Relaxed structures: ScVO4

In ScVO4, a fraction x of the Sc atoms was replaced by Lu. Every composition used one cell of 12 atoms with 2 of these sites, and the atoms and the lattice relaxed.

LuScV2O8 (I-4), relaxed in r2SCAN (VASP):
{"group": "I-4", "cell": {"a": 4.925, "c": 10.82}, "sites": [["Lu", "2c", 0, 0.5, 0.25], ["O", "8g", 0.1508, 0.2419, 0.8339], ["O", "8g", 0.1605, 0.7412, 0.4201], ["Sc", "2a", 0, 0, 0], ["V", "2b", 0, 0, 0.5], ["V", "2d", 0, 0.5, 0.75]]}

LuVO4 (I41/a), relaxed in HSE06 (VASP):
{"group": "I4_1/a", "origin": 2, "cell": {"a": 4.982, "c": 11.073}, "sites": [["Lu", "4b", 0, 0.25, 0.625], ["O", "16f", 0.1467, 0.4952, 0.7947], ["V", "4a", 0, 0.25, 0.125]]}
